Relaxed structures: NdB6

One point defect at a time was put into NdB6: B vacancy; Nd vacancy; N interstitial. The perfect cell has 28 atoms. Its lattice was held, and the atoms relaxed.

A neutral B vacancy in NdB6 (Pm-3m), 28-atom cell, spin-polarized, relaxed in PBEsol (VASP):
{"group": "I4mm", "cell": {"a": 8.212, "c": 8.212}, "sites": [["B", "2a", 0, 0, 0.3419], ["B", "2a", 0, 0, 0.6455], ["B", "2a", 0, 0, 0.8542], ["B", "4b", 0, 0.5, 0.1508], ["B", "4b", 0, 0.5, 0.3506], ["B", "8d", 0, 0.1502, 0.0028], ["B", "8d", 0, 0.1509, 0.4941], ["B", "8d", 0, 0.3485, 0.0011], ["B", "8d", 0, 0.3503, 0.5001], ["Nd", "8c", 0.2465, 0.2465, 0.7532]]}

A neutral Nd vacancy in NdB6 (Pm-3m), 28-atom cell, spin-polarized, relaxed in PBEsol (VASP):
{"group": "Im-3m", "cell": {"a": 8.212}, "sites": [["B", "48k", 0.1002, 0.2491, 0.2491], ["Nd", "6b", 0, 0, 0.5]]}
